Relaxed structures: Cu2O

In Cu2O, one O atom in 8 was replaced by H, N or F. All runs used one cell of 24 atoms, in which the atoms and the lattice relaxed.

H substituting for O in Cu2O (Pn-3m), 1 in 8, relaxed in PBE:
{"group": "I-43m", "cell": {"a": 8.494}, "sites": [["Cu", "8c", 0.1112, 0.1112, 0.8888], ["Cu", "24g", 0.1229, 0.1229, 0.3667], ["H", "2a", 0, 0, 0], ["O", "6b", 0, 0, 0.5], ["O", "8c", 0.2431, 0.2431, 0.7569]]}

N substituting for O in Cu2O (Pn-3m), 1 in 8, relaxed in PBE:
{"group": "I-43m", "cell": {"a": 8.582}, "sites": [["Cu", "8c", 0.1222, 0.1222, 0.8778], ["Cu", "24g", 0.1251, 0.1251, 0.3743], ["N", "2a", 0, 0, 0], ["O", "6b", 0, 0, 0.5], ["O", "8c", 0.2486, 0.2486, 0.7514]]}

F substituting for O in Cu2O (Pn-3m), 1 in 8, relaxed in PBE:
{"group": "I-43m", "cell": {"a": 8.69}, "sites": [["Cu", "8c", 0.1358, 0.1358, 0.8642], ["Cu", "24g", 0.1146, 0.1146, 0.3606], ["F", "2a", 0, 0, 0], ["O", "6b", 0, 0, 0.5], ["O", "8c", 0.2384, 0.2384, 0.2384]]}
